Cubic Ag6SbAsO8 from first principles

Ag6SbAsO8 was derived from Ag3PO4 (P-43n) by replacing P by As, then replacing 50% of the As by Sb in an ordered pattern.

Method
The geometry is from r2SCAN (VASP, 520 eV cutoff) under symmetry constraints. Values from PBEsol (VASP), the machine-learned potential SevenNet-0 and revTPSS (VASP) follow a separate relaxation.

Computing times, on virtual CPUs of a shared Intel Xeon server
Method | k-points | One run
r2SCAN (VASP) | 5×5×5 | not given
r2SCAN (GPAW) | 5×5×5 | 9.6 min on 8 CPUs
PBEsol (VASP) | 5×5×5 | not given
revTPSS (VASP) | 5×5×5 | not given
SevenNet-0 | n/a | under 1 s on 1 CPU
One run is the wall time to compute the 16-atom cell from scratch, at fixed geometry with those k-points, plus any analysis of its bands, orbitals and charges, which differs between methods.

The density of states is a broadened average over interpolated bands, and can be 20% or more from the value at the Fermi level itself.

Structure
The crystal is cubic, P23 (No. 195), with a = 6.212 Å. Its sites are O 4e (0.159, 0.159, 0.841), 4e (0.324, 0.324, 0.324); Sb 1b (1/2, 1/2, 1/2); As 1a (0, 0, 0); Ag 6g (0, 1/2, 0.241).

Properties
Property | Method and value
Formation energy (eV/atom) | r2SCAN gives −0.719, PBEsol gives −0.583, SevenNet-0 gives −0.629, revTPSS gives −0.492
Volume per atom (Å³) | r2SCAN gives 14.99, PBEsol gives 14.54, SevenNet-0 gives 15.58, revTPSS gives 14.88
Bulk modulus (GPa) | SevenNet-0 gives 70
Density of states within 0.4 eV of E_F (states/eV per atom) | r2SCAN gives 0.33, PBEsol gives 0.37, revTPSS gives 0.38

It has no band gap in r2SCAN, and the states at the Fermi level are mainly Ag d and O p.

Stability
At 0 K, SevenNet-0 finds no imaginary vibration at the zone centre. Its r2SCAN energy of mixing from Ag3AsO4 and Ag3SbO4 in the P-43n structure is +5 meV/atom.